Relaxed structures: TiNb2Sn

In TiNb2Sn, one Nb atom in 16 was replaced by Zr or Ta. All runs used one cell of 32 atoms, in which the atoms and the lattice relaxed.

Zr substituting for Nb in TiNb2Sn (P42/mmc), 1 in 16, relaxed in r2SCAN:
{"group": "Imm2", "cell": {"a": 10.547, "b": 10.75, "c": 10.476}, "sites": [["Nb", "2a", 0, 0, 0.1184], ["Nb", "2a", 0, 0, 0.634], ["Nb", "2a", 0, 0, 0.8737], ["Nb", "2b", 0, 0.5, 0.1273], ["Nb", "2b", 0, 0.5, 0.3715], ["Nb", "2b", 0, 0.5, 0.6295], ["Nb", "2b", 0, 0.5, 0.872], ["Nb", "8e", 0.129, 0.2492, 0.9998], ["Nb", "8e", 0.1302, 0.2513, 0.5024], ["Sn", "4c", 0.2483, 0.5, 0.0008], ["Sn", "4c", 0.2483, 0.5, 0.4989], ["Sn", "4d", 0, 0.2506, 0.7505], ["Sn", "4d", 0, 0.2515, 0.25], ["Ti", "8e", 0.2461, 0.3743, 0.7476], ["Ti", "8e", 0.2499, 0.1259, 0.7498], ["Zr", "2a", 0, 0, 0.3748]]}

Zr substituting for Nb in TiNb2Sn (P42/mmc), 1 in 16, relaxed in PBEsol:
{"group": "Imm2", "cell": {"a": 10.461, "b": 10.628, "c": 10.4}, "sites": [["Nb", "2a", 0, 0, 0.1192], ["Nb", "2a", 0, 0, 0.6326], ["Nb", "2a", 0, 0, 0.874], ["Nb", "2b", 0, 0.5, 0.1272], ["Nb", "2b", 0, 0.5, 0.372], ["Nb", "2b", 0, 0.5, 0.6292], ["Nb", "2b", 0, 0.5, 0.8721], ["Nb", "8e", 0.1285, 0.2493, 0.9998], ["Nb", "8e", 0.1295, 0.2511, 0.5021], ["Sn", "4c", 0.2483, 0.5, 0.0008], ["Sn", "4c", 0.2485, 0.5, 0.4991], ["Sn", "4d", 0, 0.2503, 0.7505], ["Sn", "4d", 0, 0.2516, 0.2499], ["Ti", "8e", 0.2466, 0.3743, 0.748], ["Ti", "8e", 0.2498, 0.3744, 0.2499], ["Zr", "2a", 0, 0, 0.3744]]}

Zr substituting for Nb in TiNb2Sn (P42/mmc), 1 in 16, relaxed in HSE06:
{"group": "Imm2", "cell": {"a": 10.521, "b": 10.752, "c": 10.398}, "sites": [["Nb", "2a", 0, 0, 0.1204], ["Nb", "2a", 0, 0, 0.6338], ["Nb", "2a", 0, 0, 0.874], ["Nb", "2b", 0, 0.5, 0.1279], ["Nb", "2b", 0, 0.5, 0.3717], ["Nb", "2b", 0, 0.5, 0.6307], ["Nb", "2b", 0, 0.5, 0.8703], ["Nb", "8e", 0.1297, 0.2492, 0.0001], ["Nb", "8e", 0.1317, 0.2514, 0.5027], ["Sn", "4c", 0.2479, 0.5, 0.0002], ["Sn", "4c", 0.2487, 0.5, 0.4989], ["Sn", "4d", 0, 0.2498, 0.7503], ["Sn", "4d", 0, 0.2521, 0.2506], ["Ti", "8e", 0.2452, 0.3735, 0.7474], ["Ti", "8e", 0.2493, 0.1257, 0.7491], ["Zr", "2a", 0, 0, 0.3743]]}

Ta substituting for Nb in TiNb2Sn (P42/mmc), 1 in 16, relaxed in r2SCAN:
{"group": "Imm2", "cell": {"a": 10.438, "b": 10.702, "c": 10.539}, "sites": [["Nb", "2a", 0, 0, 0.1259], ["Nb", "2a", 0, 0, 0.6314], ["Nb", "2a", 0, 0, 0.8701], ["Nb", "2b", 0, 0.5, 0.13], ["Nb", "2b", 0, 0.5, 0.3699], ["Nb", "2b", 0, 0.5, 0.6293], ["Nb", "2b", 0, 0.5, 0.8712], ["Nb", "8e", 0.1267, 0.2492, 0.4996], ["Nb", "8e", 0.1274, 0.25, 0.9998], ["Sn", "4c", 0.2495, 0.5, 0.4998], ["Sn", "4c", 0.2498, 0, 0.5006], ["Sn", "4d", 0, 0.2488, 0.2495], ["Sn", "4d", 0, 0.2508, 0.7499], ["Ta", "2a", 0, 0, 0.3723], ["Ti", "8e", 0.2491, 0.1233, 0.2509], ["Ti", "8e", 0.2494, 0.3752, 0.2498]]}

Ta substituting for Nb in TiNb2Sn (P42/mmc), 1 in 16, relaxed in PBEsol:
{"group": "Imm2", "cell": {"a": 10.371, "b": 10.576, "c": 10.456}, "sites": [["Nb", "2a", 0, 0, 0.125], ["Nb", "2a", 0, 0, 0.6309], ["Nb", "2a", 0, 0, 0.8708], ["Nb", "2b", 0, 0.5, 0.1292], ["Nb", "2b", 0, 0.5, 0.3707], ["Nb", "2b", 0, 0.5, 0.6285], ["Nb", "2b", 0, 0.5, 0.8719], ["Nb", "8e", 0.1263, 0.2492, 0.4997], ["Nb", "8e", 0.1268, 0.25, 0.9997], ["Sn", "4c", 0.2495, 0.5, 0.4998], ["Sn", "4c", 0.25, 0, 0.5008], ["Sn", "4d", 0, 0.249, 0.2494], ["Sn", "4d", 0, 0.2508, 0.7499], ["Ta", "2a", 0, 0, 0.3731], ["Ti", "8e", 0.2491, 0.1233, 0.2508], ["Ti", "8e", 0.2494, 0.375, 0.2499]]}

Ta substituting for Nb in TiNb2Sn (P42/mmc), 1 in 16, relaxed in HSE06:
{"group": "Imm2", "cell": {"a": 10.4, "b": 10.729, "c": 10.451}, "sites": [["Nb", "2a", 0, 0, 0.1265], ["Nb", "2a", 0, 0, 0.6323], ["Nb", "2a", 0, 0, 0.8693], ["Nb", "2b", 0, 0.5, 0.1306], ["Nb", "2b", 0, 0.5, 0.3694], ["Nb", "2b", 0, 0.5, 0.6296], ["Nb", "2b", 0, 0.5, 0.8707], ["Nb", "8e", 0.1292, 0.2494, 0.4998], ["Nb", "8e", 0.1298, 0.25, 0.9997], ["Sn", "4c", 0.2496, 0.5, 0.4999], ["Sn", "4c", 0.2499, 0, 0.5005], ["Sn", "4d", 0, 0.249, 0.2495], ["Sn", "4d", 0, 0.2509, 0.75], ["Ta", "2a", 0, 0, 0.3716], ["Ti", "8e", 0.2496, 0.1239, 0.2508], ["Ti", "8e", 0.2498, 0.375, 0.2497]]}
